YZrNi4Al2 (P-6m2)

This crystal was modelled from ScZrNi4Al2 (P-6m2) by replacing Sc by Y.

Structure relaxed by r2SCAN in a DFT program. Relaxed separately: the hybrid HSE06 and PBEsol.

Computing times, on virtual CPUs of a shared AMD EPYC server
Method | k-points | One run
r2SCAN | 10×10×5 | 67 s on 1 CPU
PBEsol | 10×10×5 | 39 s on 1 CPU
r2SCAN+rVV10 | 10×10×5 | 32 s on 1 CPU
HSE06 | 8×8×4 | 58 s on 4 CPUs
HSE12s+SOC | 8×8×4 | 2.5 min on 16 CPUs
PBEsol+DMFT (w2dynamics) | 12×12×6 | not given
One run is the wall time to compute the 8-atom cell from scratch, at fixed geometry with those k-points, plus any analysis of its bands, orbitals and charges, which differs between methods. DMFT's k-points and times are for primitive cells, which can have fewer atoms, and one run covers its bands and all the iterations of its loop.

The properties listed below are for a state with no moment on Ni. The resistivity is only the part that phonons cause in a perfect, ordered crystal, by the Boltzmann equation with harmonic phonons and no thermal expansion. In tests, half of 74 compounds measured 1.1 to 2 times r2SCAN's value, or 1.2 to 2.1 times PBEsol's, in part from their defects. A quarter measured more, carbides often several times as much, and a few about a third less than was computed. The mean over directions is the inverse of the mean conductivity, and is near a polycrystal's value. HSE06 tends to make a metal's bands too wide and its moments too large, so a GGA is often nearer to measurement.

The crystal is hexagonal (P-6m2). Its primitive cell in JSON:
{"lattice_angstrom": [[4.0964, 0.0, 0.0], [-2.0482, 3.5476, 0.0], [0.0, 0.0, 8.4781]], "species": ["Al", "Al", "Y", "Ni", "Ni", "Ni", "Ni", "Zr"], "fractional": [[0.6667, 0.3333, 0.2635], [0.6667, 0.3333, 0.7365], [0.0, 0.0, 0.0], [0.0, 0.0, 0.3408], [0.0, 0.0, 0.6592], [0.3333, 0.6667, 0.1923], [0.3333, 0.6667, 0.8077], [0.3333, 0.6667, 0.5]]}

Method | Formation energy (eV/atom) | Volume per atom (Å³) | Resistivity from phonons at 300 K (mean over directions), in μΩ cm | Bulk modulus (GPa)
r2SCAN | −0.592 | 15.40 | 25.7 | n/a
HSE06 | −0.625 | 15.36 | n/a | 124
PBEsol | −0.599 | 15.10 | 23.3 | 128

It has no band gap in r2SCAN. It has none in HSE06 or HSE12s+SOC either. Dynamical mean-field theory (PBEsol+DMFT in w2dynamics; U = 8.5 eV and J = 0.93 eV on Ni d) describes the paramagnet at 600 K. Such results depend on U and J. The paramagnet is a Fermi liquid. It has a mass enhancement of 1.1 and no large unscreened d moment.

At 0 K, r2SCAN finds no imaginary vibration in a supercell of 256 atoms.